Relaxed structures: Ru2HgSi

One point defect at a time was put into Ru2HgSi: Ru-on-Si antisite; Ru vacancy. The perfect cell has 32 atoms. Its lattice was held, and the atoms relaxed.

A neutral Ru-on-Si antisite in Ru2HgSi (P4/mmm), 32-atom cell, relaxed in PBEsol (Quantum ESPRESSO):
{"group": "I4/mmm", "cell": {"a": 8.251, "c": 13.561}, "sites": [["Hg", "4d", 0, 0.5, 0.25], ["Hg", "4e", 0, 0, 0.2473], ["Hg", "8f", 0.25, 0.25, 0.25], ["Ru", "2a", 0, 0, 0], ["Ru", "16n", 0, 0.2479, 0.4006], ["Ru", "16n", 0, 0.26, 0.1024], ["Si", "2b", 0, 0, 0.5], ["Si", "4c", 0, 0.5, 0], ["Si", "8h", 0.2458, 0.2458, 0]]}

A neutral Ru vacancy in Ru2HgSi (P4/mmm), 32-atom cell, relaxed in PBEsol (Quantum ESPRESSO):
{"group": "I4mm", "cell": {"a": 8.251, "c": 13.561}, "sites": [["Hg", "8d", 0, 0.2461, 0.247], ["Hg", "8d", 0, 0.2497, 0.7513], ["Ru", "2a", 0, 0, 0.3985], ["Ru", "2a", 0, 0, 0.5966], ["Ru", "2a", 0, 0, 0.9088], ["Ru", "4b", 0, 0.5, 0.1009], ["Ru", "4b", 0, 0.5, 0.4008], ["Ru", "8c", 0.2487, 0.2487, 0.6008], ["Ru", "8c", 0.2496, 0.2496, 0.8992], ["Si", "8d", 0, 0.2489, 0.0017], ["Si", "8d", 0, 0.2515, 0.4982]]}
